Relaxed structures: GaAl2Te3

In GaAl2Te3, one Al atom in 12 (next to 1 Al and 3 Te) was replaced by Si or Cd. All runs used one cell of 36 atoms, in which the atoms and the lattice relaxed.

Si substituting for Al (next to 1 Al and 3 Te) in GaAl2Te3 (C2/m), 1 in 12, relaxed in r2SCAN+D3(BJ):
36
Lattice="2.9615 0 -10.2155 -8.9929 6.0845 -0.046 8.9929 6.0845 0.046" pbc="T T T"
Te -3.417 6.082 -9.703
Te 5.575 8.115 -9.657
Te 5.629 4.056 -9.6
Al 3.894 2.049 -9.351
Al 3.894 6.064 -9.351
Al 3.898 10.141 -9.366
Ga -2.637 6.071 -7.094
Te -0.878 4.056 -6.956
Ga 6.36 4.056 -6.998
Ga 6.356 8.126 -7.048
Te 2.716 10.141 -6.966
Te 2.769 2.029 -6.897
Te 2.769 6.083 -6.897
Te 8.099 6.085 -6.858
Te -0.894 8.112 -6.904
Al -4.839 6.064 -5.968
Al 4.161 4.056 -5.876
Al 4.154 8.133 -5.922
Al -1.211 4.056 -4.351
Al 7.782 6.068 -4.25
Al -1.211 8.129 -4.296
Te -5.149 6.084 -3.351
Te 0.186 2.028 -3.328
Te 3.807 4.056 -3.268
Te 0.186 6.085 -3.328
Te 3.844 8.113 -3.305
Ga -3.407 4.056 -3.22
Ga -3.419 8.137 -3.182
Te 0.202 10.141 -3.168
Ga 5.574 6.061 -3.136
Al -0.909 2.054 -0.867
Al -0.909 6.059 -0.867
Si -0.864 10.141 -0.798
Te -2.672 4.056 -0.618
Te -2.563 8.184 -0.588
Te 6.43 6.013 -0.542

Si substituting for Al (next to 1 Al and 3 Te) in GaAl2Te3 (C2/m), 1 in 12, relaxed in rVV10:
36
Lattice="2.7723 0 -10.2767 -8.9275 6.2235 -0.1939 8.9275 6.2235 0.1939" pbc="T T T"
Te -3.511 6.227 -9.925
Te 5.484 4.149 -9.656
Te 5.417 8.294 -9.731
Al 3.718 2.104 -9.413
Al 3.718 6.194 -9.413
Al 3.733 10.373 -9.426
Ga -2.728 6.211 -7.245
Te -0.927 4.149 -7.078
Ga 6.2 8.311 -7.051
Ga 6.204 4.149 -6.992
Te -0.941 8.297 -7.032
Te 2.525 10.373 -6.985
Te 2.573 2.079 -6.913
Te 2.573 6.219 -6.913
Te 7.986 6.225 -6.838
Al -4.965 6.211 -6.103
Al 3.967 4.149 -5.86
Al 3.963 8.311 -5.909
Al -1.21 4.149 -4.426
Al -1.214 8.308 -4.372
Al 7.713 6.214 -4.178
Te 0.189 2.077 -3.378
Te -5.227 6.224 -3.438
Te 0.189 6.221 -3.378
Ga -3.444 4.149 -3.287
Te 3.656 4.149 -3.208
Ga -3.457 8.326 -3.23
Te 3.7 8.298 -3.245
Te 0.211 10.373 -3.228
Ga 5.47 6.196 -3.036
Al -0.92 2.109 -0.865
Al -0.92 6.189 -0.865
Si -0.877 10.373 -0.808
Te -2.713 4.149 -0.621
Te -2.582 8.368 -0.564
Te 6.346 6.154 -0.37

Cd substituting for Al (next to 1 Al and 3 Te) in GaAl2Te3 (C2/m), 1 in 12, spin-polarized, relaxed in r2SCAN+D3(BJ):
36
Lattice="3.0201 0 -10.269 -8.9678 6.1637 0.008 8.9678 6.1637 -0.008" pbc="T T T"
Te 5.638 4.109 -9.657
Te -3.344 6.191 -9.69
Te 5.624 8.192 -9.698
Al 3.912 2.082 -9.408
Al 3.912 6.136 -9.408
Al 4.046 10.273 -9.318
Ga 6.377 4.109 -7.067
Ga -2.594 6.168 -7.078
Ga 6.374 8.214 -7.086
Te -0.876 4.109 -6.953
Te 2.801 10.273 -6.957
Te 2.809 2.068 -6.935
Te 2.809 6.15 -6.935
Te 8.092 6.171 -6.943
Te -0.876 8.211 -6.935
Al 4.181 8.205 -5.957
Al 4.195 4.109 -5.912
Al -4.786 6.177 -5.949
Al -1.165 4.109 -4.332
Al 7.842 6.129 -4.317
Al -1.126 8.253 -4.309
Te 0.364 10.273 -3.471
Te 3.905 8.202 -3.357
Te 0.201 2.058 -3.318
Te 3.907 4.109 -3.305
Te -5.063 6.18 -3.349
Te 0.201 6.16 -3.318
Ga -3.363 4.109 -3.213
Ga 5.656 6.154 -3.151
Ga -3.312 8.228 -3.143
Al -0.973 2.065 -0.872
Al -0.973 6.153 -0.872
Cd -0.934 10.273 -0.922
Te -2.651 4.109 -0.621
Te 6.262 6.27 -0.546
Te -2.706 8.112 -0.538

Cd substituting for Al (next to 1 Al and 3 Te) in GaAl2Te3 (C2/m), 1 in 12, spin-polarized, relaxed in rVV10:
36
Lattice="2.746 0 -10.3435 -8.8434 6.286 -0.1947 8.8434 6.286 0.1947" pbc="T T T"
Te -3.419 6.304 -9.935
Te 5.394 4.191 -9.734
Te 5.424 8.364 -9.741
Al 3.667 2.094 -9.488
Al 3.667 6.287 -9.488
Al 3.76 10.477 -9.428
Ga -2.702 6.29 -7.275
Te -0.942 4.191 -7.084
Ga 6.137 4.191 -7.081
Te -0.951 8.377 -7.083
Ga 6.141 8.377 -7.08
Te 2.539 10.477 -6.951
Te 2.545 2.098 -6.949
Te 2.545 6.283 -6.949
Te 7.892 6.291 -6.888
Al -4.926 6.285 -6.127
Al 3.922 4.191 -5.91
Al 3.917 8.383 -5.932
Al -1.166 4.191 -4.421
Al -1.137 8.42 -4.415
Al 7.706 6.248 -4.22
Te -5.138 6.297 -3.481
Te 0.334 10.477 -3.537
Te 0.192 2.092 -3.382
Te 0.192 6.29 -3.382
Ga -3.396 4.191 -3.276
Te 3.709 4.191 -3.255
Te 3.705 8.371 -3.286
Ga -3.355 8.386 -3.222
Ga 5.488 6.282 -3.027
Al -0.99 2.083 -0.865
Al -0.99 6.299 -0.865
Cd -0.945 10.477 -0.863
Te -2.67 4.191 -0.621
Te -2.782 8.269 -0.568
Te 6.062 6.399 -0.373
